Relaxed structures: AgCu

Films of AgCu with (11-20) faces were cut to different thicknesses. Each has the bulk's composition, and bare surfaces. The in-plane lattice was held at the bulk's, and all atoms relaxed.

The (11-20) surface of AgCu (P3m1), 4.1 Å film, relaxed in PBEsol (VASP):
12
Lattice="8.727 0 0 0 4.749 0 0 0 15.7468" pbc="T T F"
Ag 6.673 0.828 6.464
Ag 4.24 2.385 6.459
Cu 0.114 2.389 6.704
Cu 2.066 3.887 6.712
Cu 0.08 0.033 7.873
Ag 4.293 0.021 7.873
Cu 2.102 1.517 7.873
Ag 6.613 3.195 7.873
Cu 0.114 2.389 9.043
Cu 2.066 3.887 9.035
Ag 6.673 0.828 9.283
Ag 4.24 2.385 9.288

The (11-20) surface of AgCu (P3m1), 5.5 Å film, relaxed in PBEsol (VASP):
16
Lattice="8.727 0 0 0 4.749 0 0 0 17.1201" pbc="T T F"
Ag 6.68 0.851 6.461
Ag 4.246 2.395 6.453
Cu 0.101 2.381 6.833
Cu 2.069 3.828 6.864
Cu 0.082 0.031 7.841
Ag 4.29 0.035 7.775
Cu 2.104 1.508 7.836
Ag 6.608 3.217 7.794
Ag 6.608 0.843 9.326
Cu 0.082 2.406 9.279
Ag 4.29 2.41 9.345
Cu 2.104 3.883 9.284
Cu 0.101 0.007 10.287
Cu 2.069 1.453 10.256
Ag 4.246 0.021 10.667
Ag 6.68 3.225 10.659

The (11-20) surface of AgCu (P3m1), 6.9 Å film, relaxed in PBEsol (VASP):
20
Lattice="8.727 0 0 0 4.749 0 0 0 18.4935" pbc="T T F"
Ag 6.699 0.821 6.414
Ag 4.227 2.392 6.407
Cu 0.114 2.338 6.838
Cu 2.051 3.811 6.882
Ag 4.299 0.043 7.767
Ag 6.607 3.189 7.782
Cu 0.076 0.019 7.925
Cu 2.099 1.51 7.944
Ag 6.646 0.813 9.247
Ag 4.243 2.428 9.247
Cu 0.129 2.451 9.247
Cu 2.092 4.054 9.247
Cu 2.099 1.51 10.549
Cu 0.076 0.019 10.568
Ag 4.299 0.043 10.727
Ag 6.607 3.189 10.712
Cu 2.051 3.811 11.611
Cu 0.114 2.338 11.655
Ag 6.699 0.821 12.08
Ag 4.227 2.392 12.087

The (11-20) surface of AgCu (P3m1), 8.2 Å film, relaxed in PBEsol (VASP):
24
Lattice="8.727 0 0 0 4.749 0 0 0 19.8669" pbc="T T F"
Ag 6.701 0.841 6.404
Ag 4.225 2.392 6.398
Cu 0.116 2.297 6.911
Cu 2.062 3.742 6.997
Ag 4.304 0.052 7.731
Ag 6.603 3.217 7.738
Cu 2.097 1.438 7.991
Cu 0.074 4.734 7.964
Ag 6.64 0.844 9.226
Ag 4.261 2.454 9.221
Cu 0.101 2.47 9.32
Cu 2.087 4.015 9.373
Cu 0.101 0.095 10.547
Cu 2.087 1.641 10.494
Ag 4.261 0.08 10.646
Ag 6.64 3.218 10.64
Cu 0.074 2.359 11.903
Cu 2.097 3.812 11.876
Ag 6.603 0.842 12.129
Ag 4.304 2.426 12.136
Cu 2.062 1.367 12.87
Cu 0.116 4.671 12.955
Ag 4.225 0.018 13.469
Ag 6.701 3.216 13.463
